Relaxed structures: Ge2In2STe4

In Ge2In2STe4, every In atom was replaced by Sc, As or Bi. Each began in the structure of Ge2In2STe4, and the atoms and the lattice relaxed within its symmetry.

Ge2In2STe4 (Cm), unstable to distortion according to a learned potential, relaxed in PBEsol (VASP):
{"group": "Cm", "cell": {"a": 12.842, "b": 5.876, "c": 9.037, "beta": 134.08}, "sites": [["Ge", "2a", 0.0013, 0.5, 0.9789], ["Ge", "2a", 0.096, 0, 0.8141], ["In", "2a", 0.1888, 0.5, 0.5981], ["In", "2a", 0.3216, 0, 0.4199], ["S", "2a", 0.0844, 0.5, 0.7799], ["Te", "2a", 0.2041, 0, 0.6099], ["Te", "2a", 0.3068, 0.5, 0.404], ["Te", "2a", 0.3974, 0, 0.1833], ["Te", "2a", 0.4997, 0.5, 0.0119]]}

Ge2In2STe4 (Cm), unstable to distortion according to a learned potential, relaxed in LDA (SIESTA):
{"group": "Cm", "cell": {"a": 12.795, "b": 5.853, "c": 9.01, "beta": 133.98}, "sites": [["Ge", "2a", 0.0009, 0.5, 0.9769], ["Ge", "2a", 0.0978, 0, 0.8176], ["In", "2a", 0.1931, 0.5, 0.5984], ["In", "2a", 0.3244, 0, 0.4255], ["S", "2a", 0.0875, 0.5, 0.7848], ["Te", "2a", 0.1974, 0, 0.6013], ["Te", "2a", 0.3041, 0.5, 0.3956], ["Te", "2a", 0.3967, 0, 0.185], ["Te", "2a", 0.4981, 0.5, 0.0149]]}

Ge2Sc2STe4 (Cm), unstable to distortion according to a learned potential, relaxed in r2SCAN (VASP):
{"group": "Cm", "cell": {"a": 13.11, "b": 5.839, "c": 9.343, "beta": 134.51}, "sites": [["Ge", "2a", 0.2881, 0, 0.2037], ["Ge", "2a", 0.4886, 0, 0.0061], ["S", "2a", 0.3337, 0.5, 0.2511], ["Sc", "2a", 0.0844, 0, 0.3923], ["Sc", "2a", 0.4069, 0.5, 0.5776], ["Te", "2a", 0.001, 0, 0.9931], ["Te", "2a", 0.1075, 0.5, 0.3943], ["Te", "2a", 0.2028, 0, 0.7958], ["Te", "2a", 0.387, 0, 0.5859]]}

Ge2Sc2STe4 (Cm), unstable to distortion according to a learned potential, relaxed in PBEsol (VASP):
{"group": "Cm", "cell": {"a": 12.754, "b": 5.763, "c": 9.115, "beta": 134.2}, "sites": [["Ge", "2a", 0.0913, 0, 0.8045], ["Ge", "2a", 0.4894, 0, 0.9832], ["S", "2a", 0.083, 0.5, 0.76], ["Sc", "2a", 0.193, 0.5, 0.6105], ["Sc", "2a", 0.3274, 0, 0.421], ["Te", "2a", 0.0052, 0, 0.0126], ["Te", "2a", 0.2049, 0, 0.5988], ["Te", "2a", 0.2993, 0.5, 0.4092], ["Te", "2a", 0.4064, 0, 0.2002]]}

Ge2Sc2STe4 (Cm), unstable to distortion according to a learned potential, relaxed in LDA (SIESTA):
{"group": "Cm", "cell": {"a": 12.648, "b": 5.741, "c": 9.05, "beta": 134.01}, "sites": [["Ge", "2a", 0.0912, 0, 0.8065], ["Ge", "2a", 0.4898, 0, 0.9776], ["S", "2a", 0.0833, 0.5, 0.7609], ["Sc", "2a", 0.1943, 0.5, 0.6107], ["Sc", "2a", 0.3282, 0, 0.4223], ["Te", "2a", 0.0027, 0, 0.015], ["Te", "2a", 0.2022, 0, 0.595], ["Te", "2a", 0.3002, 0.5, 0.4083], ["Te", "2a", 0.4081, 0, 0.2037]]}

Ge2As2STe4 (Cm), unstable to distortion according to a learned potential, relaxed in r2SCAN (VASP):
{"group": "Cm", "cell": {"a": 12.939, "b": 5.711, "c": 9.295, "beta": 132.7}, "sites": [["As", "2a", 0.1219, 0, 0.4432], ["As", "2a", 0.42, 0.5, 0.627], ["Ge", "2a", 0.0536, 0.5, 0.0462], ["Ge", "2a", 0.2931, 0, 0.1984], ["S", "2a", 0.2845, 0.5, 0.1952], ["Te", "2a", 0.083, 0.5, 0.3723], ["Te", "2a", 0.1857, 0, 0.7814], ["Te", "2a", 0.3798, 0, 0.5737], ["Te", "2a", 0.4783, 0.5, 0.9628]]}

Ge2As2STe4 (Cm), unstable to distortion according to a learned potential, relaxed in PBEsol (VASP):
{"group": "Cm", "cell": {"a": 12.826, "b": 5.66, "c": 9.075, "beta": 134.39}, "sites": [["As", "2a", 0.1927, 0.5, 0.5763], ["As", "2a", 0.317, 0, 0.4094], ["Ge", "2a", 0.0975, 0, 0.8148], ["Ge", "2a", 0.4956, 0, 0.9536], ["S", "2a", 0.0745, 0.5, 0.7791], ["Te", "2a", 0.0102, 0, 0.0328], ["Te", "2a", 0.1993, 0, 0.6065], ["Te", "2a", 0.3065, 0.5, 0.4147], ["Te", "2a", 0.4067, 0, 0.2127]]}

Ge2As2STe4 (Cm), unstable to distortion according to a learned potential, relaxed in LDA (SIESTA):
{"group": "Cm", "cell": {"a": 12.788, "b": 5.689, "c": 9.052, "beta": 134.36}, "sites": [["As", "2a", 0.1966, 0.5, 0.5834], ["As", "2a", 0.3183, 0, 0.4099], ["Ge", "2a", 0.0997, 0, 0.8171], ["Ge", "2a", 0.4943, 0, 0.9546], ["S", "2a", 0.0771, 0.5, 0.7802], ["Te", "2a", 0.0054, 0, 0.0303], ["Te", "2a", 0.1954, 0, 0.6024], ["Te", "2a", 0.3069, 0.5, 0.4119], ["Te", "2a", 0.4064, 0, 0.2103]]}

Ge2Bi2STe4 (Cm), unstable to distortion according to a learned potential, relaxed in r2SCAN (VASP):
{"group": "Cm", "cell": {"a": 13.961, "b": 6.084, "c": 9.725, "beta": 134.07}, "sites": [["Bi", "2a", 0.1723, 0.5, 0.7667], ["Bi", "2a", 0.3105, 0, 0.2262], ["Ge", "2a", 0.0033, 0.5, 0.0578], ["Ge", "2a", 0.078, 0, 0.3546], ["S", "2a", 0.073, 0.5, 0.3634], ["Te", "2a", 0.0157, 0, 0.0178], ["Te", "2a", 0.2298, 0, 0.8167], ["Te", "2a", 0.3118, 0.5, 0.1844], ["Te", "2a", 0.4056, 0, 0.6125]]}

Ge2Bi2STe4 (Cm), unstable to distortion according to a learned potential, relaxed in PBEsol (VASP):
{"group": "Cm", "cell": {"a": 13.468, "b": 6.019, "c": 9.39, "beta": 134.1}, "sites": [["Bi", "2a", 0.1753, 0.5, 0.5779], ["Bi", "2a", 0.3145, 0, 0.4044], ["Ge", "2a", 0.006, 0.5, 0.9684], ["Ge", "2a", 0.0894, 0, 0.8128], ["S", "2a", 0.0823, 0.5, 0.7925], ["Te", "2a", 0.007, 0, 0.0142], ["Te", "2a", 0.2202, 0, 0.6362], ["Te", "2a", 0.3097, 0.5, 0.4191], ["Te", "2a", 0.3955, 0, 0.1745]]}

Ge2Bi2STe4 (Cm), unstable to distortion according to a learned potential, relaxed in LDA (SIESTA):
{"group": "Cm", "cell": {"a": 13.341, "b": 6.033, "c": 9.34, "beta": 134.0}, "sites": [["Bi", "2a", 0.1799, 0.5, 0.58], ["Bi", "2a", 0.3174, 0, 0.4115], ["Ge", "2a", 0.0039, 0.5, 0.973], ["Ge", "2a", 0.0913, 0, 0.8159], ["S", "2a", 0.0853, 0.5, 0.7933], ["Te", "2a", 0.0038, 0, 0.015], ["Te", "2a", 0.2141, 0, 0.6295], ["Te", "2a", 0.3095, 0.5, 0.4089], ["Te", "2a", 0.3947, 0, 0.173]]}

Ge2As2STe4 (Cm), held on the lattice of Ge2In2STe4, relaxed in r2SCAN (VASP):
{"group": "Cm", "cell": {"a": 13.523, "b": 5.894, "c": 9.425, "beta": 134.12}, "sites": [["As", "2a", 0.1835, 0.5, 0.8088], ["As", "2a", 0.3282, 0, 0.231], ["Ge", "2a", 0.0793, 0, 0.3586], ["Ge", "2a", 0.4892, 0, 0.0371], ["S", "2a", 0.0592, 0.5, 0.3517], ["Te", "2a", 0.0245, 0, 0.0162], ["Te", "2a", 0.2127, 0, 0.8104], ["Te", "2a", 0.305, 0.5, 0.1867], ["Te", "2a", 0.4184, 0, 0.5994]]}

Ge2As2STe4 (Cm), held on the lattice of Ge2In2STe4, relaxed in PBEsol (VASP):
{"group": "Cm", "cell": {"a": 12.841, "b": 5.876, "c": 9.037, "beta": 134.08}, "sites": [["As", "2a", 0.195, 0.5, 0.5821], ["As", "2a", 0.3211, 0, 0.4143], ["Ge", "2a", 0.0944, 0, 0.8119], ["Ge", "2a", 0.4913, 0, 0.9511], ["S", "2a", 0.0703, 0.5, 0.7733], ["Te", "2a", 0.0105, 0, 0.0309], ["Te", "2a", 0.1968, 0, 0.6012], ["Te", "2a", 0.3076, 0.5, 0.4167], ["Te", "2a", 0.4129, 0, 0.2186]]}

Ge2As2STe4 (Cm), held on the lattice of Ge2In2STe4, relaxed in LDA (SIESTA):
{"group": "Cm", "cell": {"a": 12.789, "b": 5.854, "c": 9.004, "beta": 133.97}, "sites": [["As", "2a", 0.1962, 0.5, 0.5845], ["As", "2a", 0.3212, 0, 0.4141], ["Ge", "2a", 0.0971, 0, 0.8151], ["Ge", "2a", 0.4922, 0, 0.955], ["S", "2a", 0.0739, 0.5, 0.7754], ["Te", "2a", 0.006, 0, 0.0295], ["Te", "2a", 0.1955, 0, 0.601], ["Te", "2a", 0.308, 0.5, 0.4129], ["Te", "2a", 0.4099, 0, 0.2126]]}
